Relaxed structures: Al2GaP2As

In Al2GaP2As, every P atom was replaced by N or Sb. Each began in the structure of Al2GaP2As, and the atoms and the lattice relaxed within its symmetry.

Al2GaP2As (I4mm), relaxed in rMS-RPBEl (VASP):
{"group": "I4mm", "cell": {"a": 3.645, "c": 15.533}, "sites": [["Al", "2a", 0, 0, 0.6738], ["Al", "2a", 0, 0, 0.9967], ["As", "2a", 0, 0, 0.506], ["Ga", "2a", 0, 0, 0.3276], ["P", "2a", 0, 0, 0.1615], ["P", "2a", 0, 0, 0.8344]]}

Al2GaN2As (I4mm), unstable to distortion according to a learned potential, relaxed in PBEsol (VASP):
{"group": "I4mm", "cell": {"a": 3.073, "c": 15.915}, "sites": [["Al", "2a", 0, 0, 0.6883], ["Al", "2a", 0, 0, 0.9477], ["As", "2a", 0, 0, 0.5232], ["Ga", "2a", 0, 0, 0.3164], ["N", "2a", 0, 0, 0.1947], ["N", "2a", 0, 0, 0.8297]]}

Al2GaN2As (I4mm), unstable to distortion according to a learned potential, relaxed in rMS-RPBEl (VASP):
{"group": "I4mm", "cell": {"a": 3.102, "c": 15.935}, "sites": [["Al", "2a", 0, 0, 0.6887], ["Al", "2a", 0, 0, 0.9475], ["As", "2a", 0, 0, 0.5226], ["Ga", "2a", 0, 0, 0.3166], ["N", "2a", 0, 0, 0.1951], ["N", "2a", 0, 0, 0.8295]]}

Al2GaSb2As (I4mm), relaxed in PBEsol (VASP):
{"group": "I4mm", "cell": {"a": 3.926, "c": 16.822}, "sites": [["Al", "2a", 0, 0, 0.6563], ["Al", "2a", 0, 0, 0.999], ["As", "2a", 0, 0, 0.502], ["Ga", "2a", 0, 0, 0.3467], ["Sb", "2a", 0, 0, 0.1664], ["Sb", "2a", 0, 0, 0.8296]]}

Al2GaSb2As (I4mm), relaxed in rMS-RPBEl (VASP):
{"group": "I4mm", "cell": {"a": 3.945, "c": 16.946}, "sites": [["Al", "2a", 0, 0, 0.6563], ["Al", "2a", 0, 0, 0.9984], ["As", "2a", 0, 0, 0.5026], ["Ga", "2a", 0, 0, 0.3481], ["Sb", "2a", 0, 0, 0.1655], ["Sb", "2a", 0, 0, 0.8291]]}
